Crystal record: Ba3SrNi4O8 (Imm2)

This crystal was derived from BaNiO2 (Cmcm) by replacing 25% of the Ba by Sr in an ordered pattern.

VASP relaxed the cell in HSE06, with PBE PAW potentials (O, Ni, Sr_sv, Ba_sv_GW), a 520 eV cutoff, Gaussian smearing of 0.02 eV, 25% exact exchange screened at 0.2 1/Å, and energies, forces and stresses corrected to twice the k-points along each axis by r2SCAN's change. A copy was also relaxed with r2SCAN (VASP) and the machine-learned potential SevenNet-l3i5.

Computing times, on virtual CPUs of a shared Intel Xeon server
Method | k-points | One run
HSE06 (VASP) | 2×2×2 | 5.8 min on 16 CPUs
r2SCAN (VASP) | 5×5×5 | 3.4 min on 12 CPUs
SevenNet-l3i5 | n/a | 1 s on 1 CPU
One run is the wall time to compute the 16-atom cell from scratch, at fixed geometry with those k-points, plus any analysis of its bands, orbitals and charges, which differs between methods. Semilocal runs correct the energies, forces and stresses of HSE06 (VASP) for a coarse k-mesh, and a single run's time leaves them out.

The properties listed below are for a state with no moment on Ni. The HSE06 k-mesh is coarse, which can put its gap about 0.1 eV off.

{"space_group": "Imm2 (No. 44)", "abc_angstrom": [5.712, 9.559, 8.986], "angles": [90, 90, 90], "sites": [["O", "4c", 0.2789, 0, 0.4309], ["O", "4c", 0.2176, 0, 0.9088], ["O", "8e", 0.2197, 0.2461, 0.0804], ["Ni", "4d", 0, 0.3739, 0.0062], ["Ni", "4d", 0, 0.124, 0.9937], ["Sr", "2a", 0, 0, 0.6521], ["Ba", "2b", 0.5, 0, 0.1546], ["Ba", "4d", 0, 0.2503, 0.346]]}

At 0 K, SevenNet-l3i5 finds a vibration that is very soft or unstable. Its HSE06 energy of mixing from BaNiO2 and SrNiO2 in the Cmcm structure is +7 meV/atom.

Method | Band gap (eV) | Formation energy (eV/atom) | Volume per atom (Å³)
HSE06 | 3.08 | −2.072 | 15.33
r2SCAN | 0.79 | −2.091 | 15.27
SevenNet-l3i5 | n/a | n/a | 15.55

In HSE06 the valence edge is mainly Ni d. The force field rigid-ion Morse disagrees on the volume per atom, giving 16.77 Å³.